Relaxed structures: FeS

In a sheet of FeS, a fraction x of the S atoms was replaced by Se. Every composition used one cell of 8 atoms with 4 of these sites, and the atoms and the in-plane lattice relaxed.

A sheet of Fe4SeS3, relaxed in PBE (VASP):
8
Lattice="-3.6143 3.6143 0 -3.6143 -3.6143 0 0 0 15.4964" pbc="T T F"
S -3.614 -1.807 6.525
S -3.614 1.807 6.525
Fe -1.807 -1.792 7.715
Fe -3.599 0 7.715
Fe -0.015 0 7.715
Fe -1.807 1.792 7.715
S -1.807 0 8.936
Se -5.421 0 9.138

A sheet of Fe2SeS, relaxed in PBE (VASP) (doubtful):
8
Lattice="-3.6329 3.6329 0 -3.636 -3.636 0 0 0 15.5359" pbc="T T F"
Se -3.635 -1.819 6.366
S -3.634 1.816 6.569
Fe -1.801 -1.801 7.768
Fe -3.618 0.015 7.768
Fe -0.017 -0.017 7.768
Fe -1.833 1.8 7.768
S -1.817 -0.001 8.966
Se -5.452 -0.002 9.17

A sheet of Fe4Se3S, relaxed in PBE (VASP) (doubtful):
8
Lattice="-3.6582 3.6582 0 -3.6582 -3.6582 0 0 0 15.5753" pbc="T T F"
Se -3.658 -1.829 6.375
S -3.658 1.829 6.583
Fe -3.658 0.019 7.755
Fe -5.469 1.829 7.755
Fe -1.848 1.829 7.755
Fe -3.658 3.64 7.755
Se -5.487 0 9.161
Se -1.829 0 9.161

A sheet of FeSe, relaxed in PBE (VASP):
8
Lattice="-3.6767 3.6767 0 -3.6767 -3.6767 0 0 0 15.6148" pbc="T T F"
Se -3.677 -1.838 6.419
Se -3.677 1.838 6.419
Fe -1.838 -1.838 7.807
Fe -3.677 0 7.807
Fe 0 0 7.807
Fe -1.838 1.838 7.807
Se -5.515 0 9.196
Se -1.838 0 9.196
